Computed properties of La2Y3Ta2O12 (C2/m)

La2Y3Ta2O12 was modelled from La5Ta2O12 (C2/m) by replacing 60% of the La by Y in an ordered pattern.

How was it computed?
Our DFT code relaxed the cell in r2SCAN, with our DFT code's soft PAW datasets, plane waves to 500 eV, Gaussian smearing of 0.1 eV. A copy was also relaxed with PBEsol (our DFT code).

Computing times, on virtual CPUs of a shared AMD EPYC server
Method | k-points | One run
r2SCAN (our DFT code) | 6×6×5 | 2 min on 1 CPU
PBEsol (our DFT code) | 6×6×5 | 88 s on 1 CPU
HLE17 (VASP) | 6×6×5 | not given
r2SCAN+D3(BJ)-ATM (our DFT code) | 6×6×5 | 86 s on 1 CPU
HISS+SOC (our DFT code) | 6×6×5 | 5.6 min on 16 CPUs
HSE06 (our DFT code) | 6×6×5 | 81 s on 8 CPUs
One run is the wall time to compute the 19-atom cell from scratch, at fixed geometry with those k-points, plus any analysis of its bands, orbitals and charges, which differs between methods.

The density of states is a broadened average over interpolated bands, and can be 20% or more from the value at the Fermi level itself. A review of the runs doubts the band gap and density of states, as a missing or small moment may come from starting with too little spin, or none.

Where are the atoms?
The crystal is monoclinic (C2/m). Its primitive cell in POSCAR format:
La2Y3Ta2O12
1.0
6.2758 -2.9816 0.0476
6.2758 2.9816 0.0476
-2.2098 0 7.2061
O Y La Ta
12 3 2 2
Direct
0.0075 0.0075 0.6952
0.9925 0.9925 0.3048
0.4952 0.4952 0.6819
0.5048 0.5048 0.3181
0.8997 0.4004 0.0875
0.1003 0.5996 0.9125
0.5996 0.1003 0.9125
0.4004 0.8997 0.0875
0.9043 0.4203 0.5728
0.0957 0.5797 0.4272
0.5797 0.0957 0.4272
0.4203 0.9043 0.5728
0 0 0
0.3081 0.3081 0.6657
0.6919 0.6919 0.3343
0.305 0.305 0.1386
0.695 0.695 0.8614
0.7614 0.2386 0.5
0.2386 0.7614 0.5

What is known of its stability?
At 0 K, r2SCAN finds no imaginary vibration at the zone centre. Its r2SCAN energy of mixing from La5Ta2O12 and Y5Ta2O12 in the C2/m structure is +25 meV/atom.

What does the calculation predict?
Property | r2SCAN | PBEsol
Formation energy (eV/atom) | −3.583 | −3.370
Volume per atom (Å³) | 14.23 | 13.96
Bulk modulus (GPa) | n/a | 154
Density of states within 0.4 eV of E_F (states/eV per atom) | 0.10 | 0.09

It has no band gap in r2SCAN, and the states at the Fermi level are mainly Ta d and O p. It has none in HISS+SOC or HSE06 either.